Relaxed structures: KLaTi2O6

A uniaxial stress strained KLaTi2O6 along [100]. Positive strain is tensile. The atoms and the rest of the lattice relaxed, so that the only stress is the imposed one.

KLaTi2O6 (Amm2), +3% uniaxial strain along [100], relaxed in PBEsol (VASP):
{"group": "P4/mmm", "cell": {"a": 3.854, "c": 8.039}, "sites": [["K", "1d", 0.5, 0.5, 0.5], ["La", "1c", 0.5, 0.5, 0], ["O", "1a", 0, 0, 0], ["O", "1b", 0, 0, 0.5], ["O", "4i", 0, 0.5, 0.229], ["Ti", "2g", 0, 0, 0.2587]]}

KLaTi2O6 (Amm2), +3% uniaxial strain along [100], other dimensions held, relaxed in PBEsol (VASP):
{"group": "Amm2", "cell": {"a": 8.039, "b": 5.496, "c": 5.497}, "sites": [["K", "2b", 0.5, 0, 0.9988], ["La", "2a", 0, 0, 0.0032], ["O", "2a", 0, 0, 0.4896], ["O", "2b", 0.5, 0, 0.4963], ["O", "8f", 0.2285, 0.2497, 0.2422], ["Ti", "4c", 0.2577, 0, 0.5016]]}
